Crystal record: NiTlS (C2/m)

NiTlS was modelled from PtTlSe (C2/m) by replacing Pt by Ni, then replacing Se by S.

Method
Structure relaxed by r2SCAN in our DFT code. Relaxed separately: PBEsol (our DFT code), the machine-learned potential PET-OMat-S and r2SCAN+rVV10 (our DFT code).

Computing times, on virtual CPUs of a shared AMD EPYC server
Method | k-points | One run
r2SCAN (our DFT code) | 12×12×7 | 2 min on 1 CPU
r2SCAN (GPAW) | 12×12×7 | not given
PBEsol (our DFT code) | 12×12×7 | 76 s on 1 CPU
OFR2 (VASP) | 12×12×7 | not given
r2SCAN+rVV10 (our DFT code) | 12×12×7 | 79 s on 1 CPU
HISS (our DFT code) | 10×10×6 | 61 s on 8 CPUs
HSE06 (our DFT code) | 10×10×6 | 61 s on 8 CPUs
PET-OMat-S | n/a | under 1 s on 1 CPU
PBEsol+DMFT (w2dynamics) | 10×6×10 | not given
One run is the wall time to compute the 6-atom cell from scratch, at fixed geometry with those k-points, plus any analysis of its bands, orbitals and charges, which differs between methods. DMFT's k-points and times are for primitive cells, which can have fewer atoms, and one run covers its bands and all the iterations of its loop.

The properties listed below are for a state with no moment on Ni. The formation energy's elemental references include the S8 molecule. The density of states is a broadened average over interpolated bands, and can be 20% or more from the value at the Fermi level itself. A review of the runs doubts the density of states from r2SCAN (our DFT code), OFR2 (VASP) and r2SCAN+rVV10 (our DFT code), as the average over energy may be far from the value at the Fermi level itself, and can even change the other way.

Structure
The crystal is monoclinic (C2/m). Its primitive cell in POSCAR format:
NiTlS
1.0
6.5907 -1.6917 0.2154
6.5907 1.6917 0.2154
-0.1117 0 5.6719
S Ni Tl
2 2 2
Direct
0.4193 0.4193 0.1765
0.5807 0.5807 0.8235
0 0 0
0.5 0.5 0.5
0.1568 0.1568 0.3332
0.8432 0.8432 0.6668

Properties
Property | r2SCAN | PBEsol | PET-OMat-S | r2SCAN+rVV10
Formation energy (eV/atom) | −0.338 | −0.290 | −0.273 | −0.360
Volume per atom (Å³) | 21.09 | 19.66 | 22.00 | 20.18
Bulk modulus (GPa) | n/a | 39 | 19 | n/a
Density of states at E_F (states/eV per atom) | 0.36 | 0.34 | n/a | 0.35
Shear modulus (GPa) | n/a | 8 | 6 | n/a
Debye temperature from elasticity (K) | n/a | 120 | 106 | n/a
Highest phonon at Γ (cm⁻¹) | n/a | 382 | 378 | n/a

It has no band gap in r2SCAN. Dynamical mean-field theory (PBEsol+DMFT in w2dynamics; U = 8.5 eV and J = 0.93 eV on Ni d; a static U of 3 eV on S p) describes the paramagnet at 600 K. Such results depend on U and J, and some true Mott insulators stay metals. The paramagnet is a Fermi liquid. It has a mass enhancement of 1.3 and no large unscreened d moment.

Stability
At 0 K, PBEsol finds no imaginary vibration at the zone centre, though PET-OMat-S finds it unstable, with imaginary vibration in a supercell of 48 atoms (down to 28i cm⁻¹).